Relaxed structures: ZrSiC2

In ZrSiC2, every Zr atom was replaced by Nb or Hf. Each began in the structure of ZrSiC2, and the atoms and the lattice relaxed within its symmetry.

HfSiC2 (P3m1), relaxed in r2SCAN (VASP):
{"group": "P3m1", "cell": {"a": 3.342, "c": 27.105}, "sites": [["C", "1a", 0, 0, 0.277], ["C", "1a", 0, 0, 0.4775], ["C", "1a", 0, 0, 0.6765], ["C", "1a", 0, 0, 0.8748], ["C", "1b", "1/3", "2/3", 0.0753], ["C", "1b", "1/3", "2/3", 0.3664], ["C", "1b", "1/3", "2/3", 0.7647], ["C", "1c", "2/3", "1/3", 0.1861], ["C", "1c", "2/3", "1/3", 0.5659], ["C", "1c", "2/3", "1/3", 0.9871], ["Hf", "1a", 0, 0, 0.3954], ["Hf", "1a", 0, 0, 0.5945], ["Hf", "1a", 0, 0, 0.794], ["Hf", "1c", "2/3", "1/3", 0.1039], ["Hf", "1c", "2/3", "1/3", 0.9047], ["Si", "1a", 0, 0, 0.2062], ["Si", "1b", "1/3", "2/3", 0.0072], ["Si", "1b", "1/3", "2/3", 0.2981], ["Si", "1b", "1/3", "2/3", 0.6967], ["Si", "1c", "2/3", "1/3", 0.4978]]}

HfSiC2 (P3m1), relaxed in PBEsol (VASP):
{"group": "P3m1", "cell": {"a": 3.327, "c": 27.073}, "sites": [["C", "1a", 0, 0, 0.277], ["C", "1a", 0, 0, 0.4776], ["C", "1a", 0, 0, 0.6767], ["C", "1a", 0, 0, 0.8749], ["C", "1b", "1/3", "2/3", 0.0751], ["C", "1b", "1/3", "2/3", 0.3663], ["C", "1b", "1/3", "2/3", 0.7647], ["C", "1c", "2/3", "1/3", 0.1862], ["C", "1c", "2/3", "1/3", 0.5658], ["C", "1c", "2/3", "1/3", 0.9871], ["Hf", "1a", 0, 0, 0.3957], ["Hf", "1a", 0, 0, 0.5949], ["Hf", "1a", 0, 0, 0.7946], ["Hf", "1c", "2/3", "1/3", 0.1041], ["Hf", "1c", "2/3", "1/3", 0.9048], ["Si", "1a", 0, 0, 0.2059], ["Si", "1b", "1/3", "2/3", 0.0068], ["Si", "1b", "1/3", "2/3", 0.2978], ["Si", "1b", "1/3", "2/3", 0.6965], ["Si", "1c", "2/3", "1/3", 0.4975]]}
